Orthorhombic AgCoGaO3 from first principles

The starting structure is that of Cu2CoO3 (Pmmn), with Cu replaced by equal parts of Ag and Ga in one ordered arrangement.

Method
The geometry is from PBE (420 eV cutoff) under symmetry constraints. Single-point runs followed with r2SCAN+rVV10.

Computing times, on virtual CPUs of a shared Intel Xeon (Granite Rapids) server
Method | k-points | One run
PBE | 8×9×3 | 65 s on 8 CPUs
r2SCAN+rVV10 | 8×9×3 | 6 min on 2 CPUs
One run is the wall time to compute the 12-atom cell from scratch, at fixed geometry with those k-points, plus any analysis of its bands, orbitals and charges, which differs between methods.

The density of states is a broadened average over interpolated bands, and can be 20% or more from the value at the Fermi level itself. PBE often misses the gap of magnetic compounds like this one. The spins were started parallel, and another order may lie lower.

Properties
Method | Formation energy (eV/atom) | Spin moment per atom (μB) | Volume per atom (Å³) | Density of states within 0.4 eV of E_F (states/eV per atom)
PBE | −0.846 | 0.52 | 12.01 | 0.47
r2SCAN+rVV10 | n/a | 0.51 | n/a | 0.17

It has no band gap in PBE, and the states at the Fermi level are mainly Co d. The machine-learned potential CHGNet 0.3.0 has no result, as it relaxes the parent to another structure.

Structure
Orthorhombic, Pmn21 (No. 31), with a = 4.003 Å, b = 3.382 Å, c = 10.650 Å
O 2a (0, 0.626, 0.8276), 2a (0, 0.286, 0.1112), 2a (0, 0.207, 0.5647)
Co 2a (0, 0.787, 0.0004)
Ga 2a (0, 0.708, 0.6528)
Ag 2a (0, 0.783, 0.3434)